Relaxed structures: TiRu3Al6

Hydrostatic pressure was applied to TiRu3Al6. The atoms and the lattice relaxed at each pressure.

TiRu3Al6 (Amm2), at 5 GPa, relaxed in r2SCAN:
{"group": "Amm2", "cell": {"a": 4.318, "b": 4.315, "c": 14.703}, "sites": [["Al", "2a", 0, 0, 0.0072], ["Al", "2a", 0, 0, 0.1913], ["Al", "2a", 0, 0, 0.7986], ["Al", "2b", 0.5, 0, 0.2987], ["Al", "2b", 0.5, 0, 0.5079], ["Al", "2b", 0.5, 0, 0.6928], ["Ru", "2a", 0, 0, 0.3926], ["Ru", "2a", 0, 0, 0.6066], ["Ru", "2b", 0.5, 0, 0.1028], ["Ti", "2b", 0.5, 0, 0.9016]]}

TiRu3Al6 (Amm2), at 10 GPa, relaxed in r2SCAN:
{"group": "Amm2", "cell": {"a": 4.286, "b": 4.284, "c": 14.559}, "sites": [["Al", "2a", 0, 0, 0.0069], ["Al", "2a", 0, 0, 0.192], ["Al", "2a", 0, 0, 0.7985], ["Al", "2b", 0.5, 0, 0.2986], ["Al", "2b", 0.5, 0, 0.5075], ["Al", "2b", 0.5, 0, 0.6933], ["Ru", "2a", 0, 0, 0.3926], ["Ru", "2a", 0, 0, 0.6065], ["Ru", "2b", 0.5, 0, 0.1028], ["Ti", "2b", 0.5, 0, 0.9015]]}

TiRu3Al6 (Amm2), at 10 GPa, relaxed in PBEsol:
{"group": "Amm2", "cell": {"a": 4.281, "b": 4.277, "c": 14.496}, "sites": [["Al", "2a", 0, 0, 0.0061], ["Al", "2a", 0, 0, 0.1918], ["Al", "2a", 0, 0, 0.7991], ["Al", "2b", 0.5, 0, 0.2993], ["Al", "2b", 0.5, 0, 0.5068], ["Al", "2b", 0.5, 0, 0.6934], ["Ru", "2a", 0, 0, 0.3934], ["Ru", "2a", 0, 0, 0.6062], ["Ru", "2b", 0.5, 0, 0.1023], ["Ti", "2b", 0.5, 0, 0.9015]]}

TiRu3Al6 (Amm2), at 20 GPa, relaxed in r2SCAN:
{"group": "Amm2", "cell": {"a": 4.228, "b": 4.226, "c": 14.324}, "sites": [["Al", "2a", 0, 0, 0.0064], ["Al", "2a", 0, 0, 0.1929], ["Al", "2a", 0, 0, 0.7983], ["Al", "2b", 0.5, 0, 0.2983], ["Al", "2b", 0.5, 0, 0.5069], ["Al", "2b", 0.5, 0, 0.694], ["Ru", "2a", 0, 0, 0.3929], ["Ru", "2a", 0, 0, 0.6062], ["Ru", "2b", 0.5, 0, 0.1029], ["Ti", "2b", 0.5, 0, 0.9012]]}

TiRu3Al6 (Amm2), at 20 GPa, relaxed in PBEsol:
{"group": "Amm2", "cell": {"a": 4.223, "b": 4.219, "c": 14.259}, "sites": [["Al", "2a", 0, 0, 0.0057], ["Al", "2a", 0, 0, 0.1928], ["Al", "2a", 0, 0, 0.7988], ["Al", "2b", 0.5, 0, 0.299], ["Al", "2b", 0.5, 0, 0.5063], ["Al", "2b", 0.5, 0, 0.6942], ["Ru", "2a", 0, 0, 0.3936], ["Ru", "2a", 0, 0, 0.606], ["Ru", "2b", 0.5, 0, 0.1024], ["Ti", "2b", 0.5, 0, 0.9012]]}
